Relaxed structures: ZrO2

A uniaxial stress strained ZrO2 along [001]. Positive strain is tensile. The atoms and the rest of the lattice relaxed, so that the only stress is the imposed one.

ZrO2 (P21/c), -1.5% uniaxial strain along [001], relaxed in r2SCAN (VASP):
{"group": "P2_1/c", "cell": {"a": 5.15, "b": 5.259, "c": 5.252, "beta": 99.05}, "sites": [["O", "4e", 0.0755, 0.1534, 0.8324], ["O", "4e", 0.4491, 0.7414, 0.9814], ["Zr", "4e", 0.2762, 0.0409, 0.2098]]}

ZrO2 (P21/c), -1.5% uniaxial strain along [001], relaxed in PBEsol (VASP):
{"group": "P2_1/c", "cell": {"a": 5.127, "b": 5.243, "c": 5.217, "beta": 99.21}, "sites": [["O", "4e", 0.0762, 0.151, 0.8301], ["O", "4e", 0.4483, 0.7412, 0.9826], ["Zr", "4e", 0.2769, 0.0418, 0.2096]]}

ZrO2 (P21/c), -3% uniaxial strain along [001], relaxed in r2SCAN (VASP):
{"group": "P2_1/c", "cell": {"a": 5.147, "b": 5.282, "c": 5.172, "beta": 98.65}, "sites": [["O", "4e", 0.0802, 0.1436, 0.8228], ["O", "4e", 0.4493, 0.7407, 0.9839], ["Zr", "4e", 0.2756, 0.0397, 0.2104]]}

ZrO2 (P21/c), -3% uniaxial strain along [001], relaxed in PBEsol (VASP):
{"group": "P2_1/c", "cell": {"a": 5.124, "b": 5.265, "c": 5.138, "beta": 98.76}, "sites": [["O", "4e", 0.081, 0.1414, 0.8208], ["O", "4e", 0.4485, 0.7405, 0.9849], ["Zr", "4e", 0.2762, 0.0406, 0.2104]]}

ZrO2 (P21/c), -4.5% uniaxial strain along [001], relaxed in r2SCAN (VASP):
{"group": "P2_1/c", "cell": {"a": 5.146, "b": 5.301, "c": 5.092, "beta": 98.16}, "sites": [["O", "4e", 0.0842, 0.1355, 0.8145], ["O", "4e", 0.4498, 0.7403, 0.9861], ["Zr", "4e", 0.2747, 0.0385, 0.2116]]}

ZrO2 (P21/c), -4.5% uniaxial strain along [001], relaxed in PBEsol (VASP):
{"group": "P2_1/c", "cell": {"a": 5.123, "b": 5.283, "c": 5.059, "beta": 98.24}, "sites": [["O", "4e", 0.0849, 0.1337, 0.8129], ["O", "4e", 0.4491, 0.7402, 0.9869], ["Zr", "4e", 0.2752, 0.0392, 0.2116]]}

ZrO2 (P21/c), -4.5% uniaxial strain along [001], other dimensions held, relaxed in r2SCAN (VASP):
{"group": "P2_1/c", "cell": {"a": 5.15, "b": 5.229, "c": 5.092, "beta": 98.96}, "sites": [["O", "4e", 0.0843, 0.1338, 0.8127], ["O", "4e", 0.4493, 0.7408, 0.9867], ["Zr", "4e", 0.2749, 0.0383, 0.2103]]}

ZrO2 (P21/c), -4.5% uniaxial strain along [001], other dimensions held, relaxed in PBEsol (VASP):
{"group": "P2_1/c", "cell": {"a": 5.125, "b": 5.215, "c": 5.059, "beta": 99.16}, "sites": [["O", "4e", 0.0849, 0.1318, 0.8107], ["O", "4e", 0.4484, 0.7407, 0.9874], ["Zr", "4e", 0.2755, 0.0392, 0.2102]]}
